Relaxed structures: LiTaO3

The amount of W in LiTaO3 was varied, by putting it in place of one Ta atom in cells of 40 and 20 atoms. In each cell the atoms and the lattice relaxed.

LiTaO3 (R-3), relaxed in r2SCAN (GPAW):
{"group": "R-3", "cell": {"a": 5.223, "c": 14.317}, "sites": [["Li", "6c", 0, 0, 0.3585], ["O", "18f", 0.0159, 0.3804, 0.4229], ["Ta", "6c", 0, 0, 0.1484]]}

W substituting for Ta in LiTaO3 (R-3), 12.5% W, spin-polarized, relaxed in PBE (VASP):
{"group": "R3", "cell": {"a": 10.506, "c": 14.443}, "sites": [["Li", "3a", 0, 0, 0.3587], ["Li", "3a", 0, 0, 0.6407], ["Li", "9b", 0.0006, 0.499, 0.6402], ["Li", "9b", 0.0007, 0.5029, 0.3589], ["O", "9b", 0.0061, 0.3169, 0.5774], ["O", "9b", 0.0083, 0.8199, 0.5767], ["O", "9b", 0.0094, 0.8507, 0.2418], ["O", "9b", 0.0223, 0.1726, 0.0906], ["O", "9b", 0.0224, 0.6728, 0.0892], ["O", "9b", 0.1513, 0.4754, 0.0888], ["O", "9b", 0.1582, 0.0136, 0.7572], ["O", "9b", 0.1756, 0.1511, 0.9113], ["Ta", "3a", 0, 0, 0.8529], ["Ta", "9b", 0.0001, 0.4986, 0.1486], ["Ta", "9b", 0.0005, 0.5017, 0.8513], ["W", "3a", 0, 0, 0.1508]]}

W substituting for Ta in LiTaO3 (R-3), 25% W, spin-polarized, relaxed in PBE (VASP):
20
Lattice="-5.2489 0 0 -2.6245 4.5457 0 2.6245 1.5152 -9.6058" pbc="T T T"
Li -2.624 4.546 -9.229
O -0.885 1.679 -8.296
O -3.635 2.94 -8.296
O -0.728 4.473 -8.296
Ta -2.624 1.515 -7.474
W 0 3.03 -6.978
O 1.027 1.663 -6.107
O -1.698 2.825 -6.107
O -4.578 4.604 -6.107
Li -2.624 4.546 -5.169
Li -2.624 1.515 -4.406
O -0.68 1.441 -3.518
O -3.533 3.236 -3.518
O -6.285 4.414 -3.518
Ta -5.249 3.03 -2.673
Ta -2.624 4.546 -2.139
O -4.571 1.587 -1.289
O -1.589 3.165 -1.289
O -4.338 4.339 -1.289
Li -2.624 1.515 -0.358

W substituting for Ta in LiTaO3 (R-3), 25% W, spin-polarized, relaxed in r2SCAN (GPAW):
20
Lattice="-5.2163 0 0 -2.6082 4.5175 0 2.6082 1.5058 -9.489" pbc="T T T"
Li -2.608 4.517 -9.131
O -0.883 1.672 -8.193
O -3.615 2.917 -8.193
O -0.719 4.446 -8.193
Ta -2.608 1.506 -7.398
W 0 3.012 -6.869
O 1.029 1.658 -6.031
O -1.686 2.797 -6.031
O -4.559 4.579 -6.031
Li -2.608 4.517 -5.101
Li -2.608 1.506 -4.376
O -0.67 1.431 -3.479
O -3.512 3.222 -3.479
O -6.25 4.382 -3.479
Ta -5.216 3.012 -2.647
Ta -2.608 4.517 -2.11
O -4.549 1.579 -1.272
O -1.575 3.15 -1.272
O -4.309 4.306 -1.272
Li -2.608 1.506 -0.335
